Co3OsAl4 (Im-3m)

This crystal was modelled from OsAl (Pm-3m) by replacing 75% of the Os by Co in an ordered pattern.

Method
We optimised the atoms and lattice with plane-wave PBEsol in VASP, keeping the symmetry. For comparison we relaxed it with the machine-learned potential PET-OMAD-S.

Computing times, on virtual CPUs of a shared Intel Xeon server
Method | k-points | One run
PBEsol (VASP) | 9×9×9 | 48 s on 1 CPU
PET-OMAD-S | n/a | under 1 s on 1 CPU
One run is the wall time to compute the 8-atom cell from scratch, at fixed geometry with those k-points, plus any analysis of its bands, orbitals and charges, which differs between methods.

The properties listed below are for a state with no moment on Co. The thermal expansion is from quasi-harmonic theory to first order, for the perfect crystal. Against 85 measured crystals, PBEsol's mean coefficient was typically 8% off in insulators and 12% in metals, mostly too low, and one time in ten a quarter off or more. The phonons were computed in supercells, with k-meshes of their own and a smearing of 0.3 eV. The learned potential's expansion is only a rough guide: typically 10% off PBEsol's, and at times a third or more. A metal's electrons add a small part, which the learned potential leaves out. The heat capacity is that of harmonic phonons and any free electrons at the static lattice, with the work of expansion. Against 97 measured crystals, PBEsol's heat capacity was typically 1.5% off, and one time in ten 5% or more.

Properties
Formation energy (eV/atom): PBEsol gives −0.566
Volume per atom (Å³): PBEsol gives 11.95, PET-OMAD-S gives 11.90
Mean linear thermal expansion coefficient at 300 K (10⁻⁶/K): PBEsol gives 8.35, PET-OMAD-S gives 8.63
Heat capacity at constant pressure at 300 K (J/(K·mol of atoms)): PBEsol gives 22.2, PET-OMAD-S gives 22.0

It has no band gap in PBEsol, and the states at the Fermi level are mainly Co d.

Stability
At 0 K, PBEsol finds no imaginary vibration at the zone centre.

Structure
data_Co3OsAl4
_symmetry_space_group_name_H-M 'Im-3m'
_symmetry_Int_Tables_number 229
_cell_length_a 5.76
_cell_length_b 5.76
_cell_length_c 5.76
_cell_angle_alpha 90
_cell_angle_beta 90
_cell_angle_gamma 90
loop_
_atom_site_label
_atom_site_fract_x
_atom_site_fract_y
_atom_site_fract_z
Al1 0.25 0.25 0.25
Os1 0 0 0
Co1 0 0 0.5